Relaxed structures: AlB2P3

In AlB2P3, every P atom was replaced by N, As or Sb. Each began in the structure of AlB2P3, and the atoms and the lattice relaxed within its symmetry.

AlB2P3 (P63mc), relaxed in r2SCAN (VASP):
{"group": "P6_3mc", "cell": {"a": 3.387, "c": 17.368}, "sites": [["Al", "2b", "1/3", "2/3", 0.3355], ["B", "2b", "1/3", "2/3", 0.009], ["B", "2b", "1/3", "2/3", 0.6603], ["P", "2b", "1/3", "2/3", 0.1239], ["P", "2b", "1/3", "2/3", 0.4722], ["P", "2b", "1/3", "2/3", 0.7741]]}

AlB2P3 (P63mc), relaxed in PBEsol (VASP):
{"group": "P6_3mc", "cell": {"a": 3.365, "c": 17.375}, "sites": [["Al", "2b", "1/3", "2/3", 0.3365], ["B", "2b", "1/3", "2/3", 0.0092], ["B", "2b", "1/3", "2/3", 0.6597], ["P", "2b", "1/3", "2/3", 0.1238], ["P", "2b", "1/3", "2/3", 0.4731], ["P", "2b", "1/3", "2/3", 0.7728]]}

AlB2P3 (P63mc), relaxed in MS-B86bl (VASP):
{"group": "P6_3mc", "cell": {"a": 3.398, "c": 17.434}, "sites": [["Al", "2b", "1/3", "2/3", 0.3355], ["B", "2b", "1/3", "2/3", 0.0091], ["B", "2b", "1/3", "2/3", 0.6601], ["P", "2b", "1/3", "2/3", 0.1239], ["P", "2b", "1/3", "2/3", 0.4725], ["P", "2b", "1/3", "2/3", 0.7739]]}

AlB2P3 (P63mc), relaxed in r2SCAN+D4 (VASP):
{"group": "P6_3mc", "cell": {"a": 3.374, "c": 17.322}, "sites": [["Al", "2b", "1/3", "2/3", 0.3357], ["B", "2b", "1/3", "2/3", 0.0089], ["B", "2b", "1/3", "2/3", 0.6603], ["P", "2b", "1/3", "2/3", 0.1239], ["P", "2b", "1/3", "2/3", 0.4723], ["P", "2b", "1/3", "2/3", 0.774]]}

AlB2N3 (P63mc), relaxed in r2SCAN (VASP):
{"group": "P6_3mc", "cell": {"a": 2.749, "c": 13.59}, "sites": [["Al", "2b", "1/3", "2/3", 0.3319], ["B", "2b", "1/3", "2/3", 0.0096], ["B", "2b", "1/3", "2/3", 0.6636], ["N", "2b", "1/3", "2/3", 0.1239], ["N", "2b", "1/3", "2/3", 0.4705], ["N", "2b", "1/3", "2/3", 0.7756]]}

AlB2N3 (P63mc), relaxed in PBEsol (VASP):
{"group": "P6_3mc", "cell": {"a": 2.742, "c": 13.621}, "sites": [["Al", "2b", "1/3", "2/3", 0.3324], ["B", "2b", "1/3", "2/3", 0.0097], ["B", "2b", "1/3", "2/3", 0.6631], ["N", "2b", "1/3", "2/3", 0.1239], ["N", "2b", "1/3", "2/3", 0.4713], ["N", "2b", "1/3", "2/3", 0.7747]]}

AlB2N3 (P63mc), relaxed in r2SCAN+D4 (VASP):
{"group": "P6_3mc", "cell": {"a": 2.743, "c": 13.575}, "sites": [["Al", "2b", "1/3", "2/3", 0.3321], ["B", "2b", "1/3", "2/3", 0.0096], ["B", "2b", "1/3", "2/3", 0.6635], ["N", "2b", "1/3", "2/3", 0.1238], ["N", "2b", "1/3", "2/3", 0.4705], ["N", "2b", "1/3", "2/3", 0.7756]]}

AlB2As3 (P63mc), relaxed in r2SCAN (VASP):
{"group": "P6_3mc", "cell": {"a": 3.562, "c": 18.137}, "sites": [["Al", "2b", "1/3", "2/3", 0.3349], ["As", "2b", "1/3", "2/3", 0.1241], ["As", "2b", "1/3", "2/3", 0.4708], ["As", "2b", "1/3", "2/3", 0.7758], ["B", "2b", "1/3", "2/3", 0.0083], ["B", "2b", "1/3", "2/3", 0.661]]}

AlB2As3 (P63mc), relaxed in PBEsol (VASP):
{"group": "P6_3mc", "cell": {"a": 3.544, "c": 18.158}, "sites": [["Al", "2b", "1/3", "2/3", 0.3357], ["As", "2b", "1/3", "2/3", 0.124], ["As", "2b", "1/3", "2/3", 0.4717], ["As", "2b", "1/3", "2/3", 0.7747], ["B", "2b", "1/3", "2/3", 0.0085], ["B", "2b", "1/3", "2/3", 0.6604]]}

AlB2As3 (P63mc), relaxed in r2SCAN+D4 (VASP):
{"group": "P6_3mc", "cell": {"a": 3.548, "c": 18.087}, "sites": [["Al", "2b", "1/3", "2/3", 0.3351], ["As", "2b", "1/3", "2/3", 0.1241], ["As", "2b", "1/3", "2/3", 0.4709], ["As", "2b", "1/3", "2/3", 0.7757], ["B", "2b", "1/3", "2/3", 0.0083], ["B", "2b", "1/3", "2/3", 0.661]]}

AlB2Sb3 (P63mc), relaxed in r2SCAN (VASP):
{"group": "P6_3mc", "cell": {"a": 3.89, "c": 19.837}, "sites": [["Al", "2b", "1/3", "2/3", 0.3359], ["B", "2b", "1/3", "2/3", 0.0079], ["B", "2b", "1/3", "2/3", 0.6603], ["Sb", "2b", "1/3", "2/3", 0.124], ["Sb", "2b", "1/3", "2/3", 0.4708], ["Sb", "2b", "1/3", "2/3", 0.7761]]}

AlB2Sb3 (P63mc), relaxed in PBEsol (VASP):
{"group": "P6_3mc", "cell": {"a": 3.852, "c": 19.839}, "sites": [["Al", "2b", "1/3", "2/3", 0.3374], ["B", "2b", "1/3", "2/3", 0.0081], ["B", "2b", "1/3", "2/3", 0.6594], ["Sb", "2b", "1/3", "2/3", 0.1236], ["Sb", "2b", "1/3", "2/3", 0.4719], ["Sb", "2b", "1/3", "2/3", 0.7745]]}

AlB2Sb3 (P63mc), relaxed in MS-B86bl (VASP):
{"group": "P6_3mc", "cell": {"a": 3.9, "c": 19.909}, "sites": [["Al", "2b", "1/3", "2/3", 0.3362], ["B", "2b", "1/3", "2/3", 0.008], ["B", "2b", "1/3", "2/3", 0.6599], ["Sb", "2b", "1/3", "2/3", 0.1241], ["Sb", "2b", "1/3", "2/3", 0.4713], ["Sb", "2b", "1/3", "2/3", 0.7756]]}

AlB2Sb3 (P63mc), relaxed in r2SCAN+D4 (VASP):
{"group": "P6_3mc", "cell": {"a": 3.876, "c": 19.785}, "sites": [["Al", "2b", "1/3", "2/3", 0.3361], ["B", "2b", "1/3", "2/3", 0.0079], ["B", "2b", "1/3", "2/3", 0.6602], ["Sb", "2b", "1/3", "2/3", 0.124], ["Sb", "2b", "1/3", "2/3", 0.4707], ["Sb", "2b", "1/3", "2/3", 0.7761]]}

AlB2As3 (P63mc), held on the lattice of AlB2P3, relaxed in r2SCAN (VASP):
{"group": "P6_3mc", "cell": {"a": 3.387, "c": 17.369}, "sites": [["Al", "2b", "1/3", "2/3", 0.3374], ["As", "2b", "1/3", "2/3", 0.124], ["As", "2b", "1/3", "2/3", 0.4714], ["As", "2b", "1/3", "2/3", 0.7745], ["B", "2b", "1/3", "2/3", 0.0079], ["B", "2b", "1/3", "2/3", 0.6599]]}

AlB2As3 (P63mc), held on the lattice of AlB2P3, relaxed in PBEsol (VASP):
{"group": "P6_3mc", "cell": {"a": 3.365, "c": 17.375}, "sites": [["Al", "2b", "1/3", "2/3", 0.3391], ["As", "2b", "1/3", "2/3", 0.1236], ["As", "2b", "1/3", "2/3", 0.4725], ["As", "2b", "1/3", "2/3", 0.7729], ["B", "2b", "1/3", "2/3", 0.008], ["B", "2b", "1/3", "2/3", 0.659]]}

AlB2As3 (P63mc), held on the lattice of AlB2P3, relaxed in r2SCAN+D4 (VASP):
{"group": "P6_3mc", "cell": {"a": 3.374, "c": 17.322}, "sites": [["Al", "2b", "1/3", "2/3", 0.3376], ["As", "2b", "1/3", "2/3", 0.1239], ["As", "2b", "1/3", "2/3", 0.4715], ["As", "2b", "1/3", "2/3", 0.7743], ["B", "2b", "1/3", "2/3", 0.0079], ["B", "2b", "1/3", "2/3", 0.6598]]}
